Relaxed structures: MoInO4

In MoInO4, every In atom was replaced by Ga or Tl. Each began in the structure of MoInO4, and the atoms and the lattice relaxed within its symmetry.

MoInO4 (Cmmm), spin-polarized, relaxed in PBEsol (VASP):
{"group": "Cmmm", "cell": {"a": 6.667, "b": 6.79, "c": 3.188}, "sites": [["In", "2a", 0, 0, 0], ["Mo", "2c", 0, 0.5, 0.5], ["O", "4h", 0.2165, 0, 0.5], ["O", "4i", 0, 0.3178, 0]]}

MoInO4 (Cmmm), spin-polarized, relaxed in BEEF-vdW (VASP):
{"group": "Cmmm", "cell": {"a": 6.744, "b": 6.889, "c": 3.237}, "sites": [["In", "2a", 0, 0, 0], ["Mo", "2c", 0, 0.5, 0.5], ["O", "4h", 0.2174, 0, 0.5], ["O", "4i", 0, 0.3178, 0]]}

MoGaO4 (Cmmm), relaxed in PBEsol (VASP):
{"group": "Cmmm", "cell": {"a": 6.453, "b": 6.727, "c": 2.887}, "sites": [["Ga", "2a", 0, 0, 0], ["Mo", "2c", 0, 0.5, 0.5], ["O", "4h", 0.2057, 0, 0.5], ["O", "4i", 0, 0.2944, 0]]}

MoGaO4 (Cmmm), relaxed in BEEF-vdW (VASP):
{"group": "Cmmm", "cell": {"a": 6.515, "b": 6.806, "c": 2.941}, "sites": [["Ga", "2a", 0, 0, 0], ["Mo", "2c", 0, 0.5, 0.5], ["O", "4h", 0.2056, 0, 0.5], ["O", "4i", 0, 0.2959, 0]]}

MoTlO4 (Cmmm), spin-polarized, relaxed in PBEsol (VASP):
{"group": "Cmmm", "cell": {"a": 6.941, "b": 7.011, "c": 3.193}, "sites": [["Mo", "2c", 0, 0.5, 0.5], ["O", "4h", 0.2297, 0, 0.5], ["O", "4i", 0, 0.3251, 0], ["Tl", "2a", 0, 0, 0]]}

MoTlO4 (Cmmm), spin-polarized, relaxed in BEEF-vdW (VASP):
{"group": "Cmmm", "cell": {"a": 7.04, "b": 7.114, "c": 3.256}, "sites": [["Mo", "2c", 0, 0.5, 0.5], ["O", "4h", 0.2315, 0, 0.5], ["O", "4i", 0, 0.3257, 0], ["Tl", "2a", 0, 0, 0]]}
